Relaxed structures: V3Pd

The amount of Si in V3Pd was varied, by putting it in place of one Pd atom in cells of 32 and 16 atoms. In each cell the atoms and the lattice relaxed.

V3Pd (Pm-3n), relaxed in vdW-DF3-opt1 (Quantum ESPRESSO):
{"group": "Pm-3n", "cell": {"a": 4.76}, "sites": [["Pd", "2a", 0, 0, 0], ["V", "6c", 0, 0.5, 0.25]]}

Si substituting for Pd in V3Pd (Pm-3n), 12.5% Si, relaxed in r2SCAN (our DFT code):
{"group": "Im-3", "cell": {"a": 9.534}, "sites": [["Pd", "6b", 0, 0, 0.5], ["Pd", "8c", 0.25, 0.25, 0.25], ["Si", "2a", 0, 0, 0], ["V", "24g", 0, 0.1273, 0.2399], ["V", "24g", 0, 0.3786, 0.2515]]}

Si substituting for Pd in V3Pd (Pm-3n), 12.5% Si, relaxed in PBEsol (our DFT code):
{"group": "Im-3", "cell": {"a": 9.473}, "sites": [["Pd", "6b", 0, 0, 0.5], ["Pd", "8c", 0.25, 0.25, 0.25], ["Si", "2a", 0, 0, 0], ["V", "24g", 0, 0.1273, 0.2408], ["V", "24g", 0, 0.3777, 0.2515]]}

Si substituting for Pd in V3Pd (Pm-3n), 12.5% Si, relaxed in vdW-DF3-opt1 (Quantum ESPRESSO):
{"group": "Im-3", "cell": {"a": 9.492}, "sites": [["Pd", "6b", 0, 0, 0.5], ["Pd", "8c", 0.25, 0.25, 0.25], ["Si", "2a", 0, 0, 0], ["V", "24g", 0, 0.1272, 0.2406], ["V", "24g", 0, 0.3777, 0.2516]]}

Si substituting for Pd in V3Pd (Pm-3n), 12.5% Si, relaxed in r2SCAN+SOC (our DFT code):
{"group": "Im-3", "cell": {"a": 9.533}, "sites": [["Pd", "6b", 0, 0, 0.5], ["Pd", "8c", 0.25, 0.25, 0.25], ["Si", "2a", 0, 0, 0], ["V", "24g", 0, 0.1273, 0.2398], ["V", "24g", 0, 0.3785, 0.2515]]}

Si substituting for Pd in V3Pd (Pm-3n), 12.5% Si, relaxed in HSE06 (our DFT code):
{"group": "Im-3", "cell": {"a": 9.495}, "sites": [["Pd", "6b", 0, 0, 0.5], ["Pd", "8c", 0.25, 0.25, 0.25], ["Si", "2a", 0, 0, 0], ["V", "24g", 0, 0.1278, 0.2369], ["V", "24g", 0, 0.381, 0.2508]]}

Si substituting for Pd in V3Pd (Pm-3n), 25% Si, relaxed in r2SCAN (our DFT code):
{"group": "Fm-3", "cell": {"a": 9.503}, "sites": [["Pd", "4b", 0, 0, 0.5], ["Pd", "8c", 0.25, 0.25, 0.25], ["Si", "4a", 0, 0, 0], ["V", "48h", 0, 0.2392, 0.125]]}

Si substituting for Pd in V3Pd (Pm-3n), 25% Si, relaxed in PBEsol (our DFT code):
{"group": "Fm-3", "cell": {"a": 9.446}, "sites": [["Pd", "4b", 0, 0, 0.5], ["Pd", "8c", 0.25, 0.25, 0.25], ["Si", "4a", 0, 0, 0], ["V", "48h", 0, 0.2397, 0.1253]]}

Si substituting for Pd in V3Pd (Pm-3n), 25% Si, relaxed in LDA (Quantum ESPRESSO):
{"group": "Fm-3", "cell": {"a": 9.361}, "sites": [["Pd", "4b", 0, 0, 0.5], ["Pd", "8c", 0.25, 0.25, 0.25], ["Si", "4a", 0, 0, 0], ["V", "48h", 0, 0.24, 0.1253]]}

Si substituting for Pd in V3Pd (Pm-3n), 25% Si, relaxed in vdW-DF3-opt1 (Quantum ESPRESSO):
{"group": "Fm-3", "cell": {"a": 9.465}, "sites": [["Pd", "4b", 0, 0, 0.5], ["Pd", "8c", 0.25, 0.25, 0.25], ["Si", "4a", 0, 0, 0], ["V", "48h", 0, 0.2396, 0.1252]]}

Si substituting for Pd in V3Pd (Pm-3n), 25% Si, relaxed in r2SCAN+SOC (our DFT code):
{"group": "Fm-3", "cell": {"a": 9.503}, "sites": [["Pd", "4b", 0, 0, 0.5], ["Pd", "8c", 0.25, 0.25, 0.25], ["Si", "4a", 0, 0, 0], ["V", "48h", 0, 0.2392, 0.1251]]}

Si substituting for Pd in V3Pd (Pm-3n), 25% Si, relaxed in HSE06 (our DFT code):
{"group": "Fm-3", "cell": {"a": 9.457}, "sites": [["Pd", "4b", 0, 0, 0.5], ["Pd", "8c", 0.25, 0.25, 0.25], ["Si", "4a", 0, 0, 0], ["V", "48h", 0, 0.2374, 0.1247]]}
